Relaxed structures: Ga2PSb

In Ga2PSb, a fraction x of the Sb atoms was replaced by As. Every composition used one cell of 8 atoms with 2 of these sites, and the atoms and the lattice relaxed.

Ga2PSb (Pmc21), relaxed in LDA (GPAW):
{"group": "Pmc2_1", "cell": {"a": 4.044, "b": 6.999, "c": 6.662}, "sites": [["Ga", "2a", 0, 0.3127, 0.0172], ["Ga", "2b", 0.5, 0.1483, 0.4813], ["P", "2b", 0.5, 0.1597, 0.1251], ["Sb", "2a", 0, 0.3296, 0.6263]]}

Ga4P2SbAs (Pm), relaxed in HSE06 (VASP):
{"group": "Pm", "cell": {"a": 6.597, "b": 4.003, "c": 6.942, "beta": 90.04}, "sites": [["As", "1a", 0.6237, 0, 0.6727], ["Ga", "1a", 0.5249, 0, 0.326], ["Ga", "1a", 0.9989, 0, 0.688], ["Ga", "1b", 0.4886, 0.5, 0.8399], ["Ga", "1b", 0.9853, 0.5, 0.1454], ["P", "1b", 0.1237, 0.5, 0.8348], ["P", "1b", 0.6267, 0.5, 0.1597], ["Sb", "1a", 0.128, 0, 0.3335]]}

Ga4P2SbAs (Pm), relaxed in PBEsol (VASP):
{"group": "Pm", "cell": {"a": 6.572, "b": 3.987, "c": 6.913, "beta": 90.05}, "sites": [["As", "1a", 0.6236, 0, 0.673], ["Ga", "1a", 0.5258, 0, 0.3259], ["Ga", "1a", 0.9989, 0, 0.6884], ["Ga", "1b", 0.4878, 0.5, 0.8404], ["Ga", "1b", 0.9847, 0.5, 0.1445], ["P", "1b", 0.1238, 0.5, 0.8345], ["P", "1b", 0.6265, 0.5, 0.1595], ["Sb", "1a", 0.1284, 0, 0.3337]]}

Ga4P2SbAs (Pm), relaxed in r2SCAN (VASP):
{"group": "Pm", "cell": {"a": 6.593, "b": 3.996, "c": 6.93, "beta": 90.04}, "sites": [["As", "1a", 0.6238, 0, 0.6729], ["Ga", "1a", 0.525, 0, 0.3262], ["Ga", "1a", 0.9985, 0, 0.6879], ["Ga", "1b", 0.4881, 0.5, 0.8402], ["Ga", "1b", 0.985, 0.5, 0.1449], ["P", "1b", 0.1237, 0.5, 0.8347], ["P", "1b", 0.6271, 0.5, 0.1597], ["Sb", "1a", 0.1283, 0, 0.3334]]}

Ga4P2SbAs (Pm), relaxed in LDA (GPAW):
{"group": "Pm", "cell": {"a": 6.545, "b": 3.972, "c": 6.878, "beta": 90.05}, "sites": [["As", "1a", 0.6239, 0, 0.6727], ["Ga", "1a", 0.5235, 0, 0.327], ["Ga", "1a", 0.9987, 0, 0.6864], ["Ga", "1b", 0.4888, 0.5, 0.8395], ["Ga", "1b", 0.9861, 0.5, 0.1466], ["P", "1b", 0.1241, 0.5, 0.834], ["P", "1b", 0.6263, 0.5, 0.1603], ["Sb", "1a", 0.1283, 0, 0.3335]]}

Ga4P2SbAs (Pm), relaxed in BEEF-vdW (VASP):
{"group": "Pm", "cell": {"a": 6.703, "b": 4.058, "c": 7.053, "beta": 90.01}, "sites": [["As", "1a", 0.6239, 0, 0.6728], ["Ga", "1a", 0.5246, 0, 0.3254], ["Ga", "1a", 0.9994, 0, 0.6884], ["Ga", "1b", 0.4883, 0.5, 0.8413], ["Ga", "1b", 0.9844, 0.5, 0.144], ["P", "1b", 0.1241, 0.5, 0.8354], ["P", "1b", 0.6271, 0.5, 0.1594], ["Sb", "1a", 0.1278, 0, 0.3334]]}

Ga2PAs (Pmc21), relaxed in BEEF-vdW (VASP):
{"group": "Pmc2_1", "cell": {"a": 3.979, "b": 6.889, "c": 6.565}, "sites": [["As", "2a", 0, 0.3313, 0.6257], ["Ga", "2a", 0, 0.3255, 0.0062], ["Ga", "2b", 0.5, 0.1589, 0.4924], ["P", "2b", 0.5, 0.1645, 0.1255]]}
